Relaxed structures: Zn3Ti2Ge3

In Zn3Ti2Ge3, one Zn atom in 9 (next to 6 Ge, 4 Ti and 2 Zn) was replaced by Li or Ga. All runs used one cell of 24 atoms, in which the atoms and the lattice relaxed.

Zn3Ti2Ge3 (C2/m), relaxed in PBEsol (GPAW):
{"group": "C2/m", "cell": {"a": 9.404, "b": 3.703, "c": 7.449, "beta": 113.27}, "sites": [["Ge", "2d", 0, 0.5, 0.5], ["Ge", "4i", 0.2423, 0, 0.1321], ["Ti", "4i", 0.0096, 0, 0.7478], ["Zn", "2b", 0, 0.5, 0], ["Zn", "4i", 0.2415, 0.5, 0.3771]]}

Li substituting for Zn (next to 6 Ge, 4 Ti and 2 Zn) in Zn3Ti2Ge3 (C2/m), 1 in 9, relaxed in PBEsol (GPAW):
{"group": "C2/m", "cell": {"a": 9.335, "b": 11.139, "c": 7.481, "beta": 113.47}, "sites": [["Ge", "2d", 0, 0.5, 0.5], ["Ge", "4h", 0, 0.1629, 0.5], ["Ge", "4i", 0.2471, 0, 0.1303], ["Ge", "8j", 0.2374, 0.3348, 0.13], ["Li", "2b", 0, 0.5, 0], ["Ti", "4i", 0.0082, 0, 0.7486], ["Ti", "8j", 0.0104, 0.3286, 0.7431], ["Zn", "4g", 0, 0.1662, 0], ["Zn", "4i", 0.2372, 0.5, 0.3731], ["Zn", "8j", 0.2418, 0.1657, 0.3766]]}

Ga substituting for Zn (next to 6 Ge, 4 Ti and 2 Zn) in Zn3Ti2Ge3 (C2/m), 1 in 9, relaxed in PBEsol (GPAW):
{"group": "C2/m", "cell": {"a": 9.423, "b": 11.109, "c": 7.448, "beta": 113.12}, "sites": [["Ga", "2b", 0, 0.5, 0], ["Ge", "2d", 0, 0.5, 0.5], ["Ge", "4h", 0, 0.1677, 0.5], ["Ge", "4i", 0.2401, 0, 0.1335], ["Ge", "8j", 0.2463, 0.3321, 0.1349], ["Ti", "4i", 0.0095, 0, 0.7483], ["Ti", "8j", 0.0094, 0.3351, 0.7502], ["Zn", "4g", 0, 0.167, 0], ["Zn", "4i", 0.2452, 0.5, 0.3807], ["Zn", "8j", 0.2417, 0.1669, 0.3776]]}
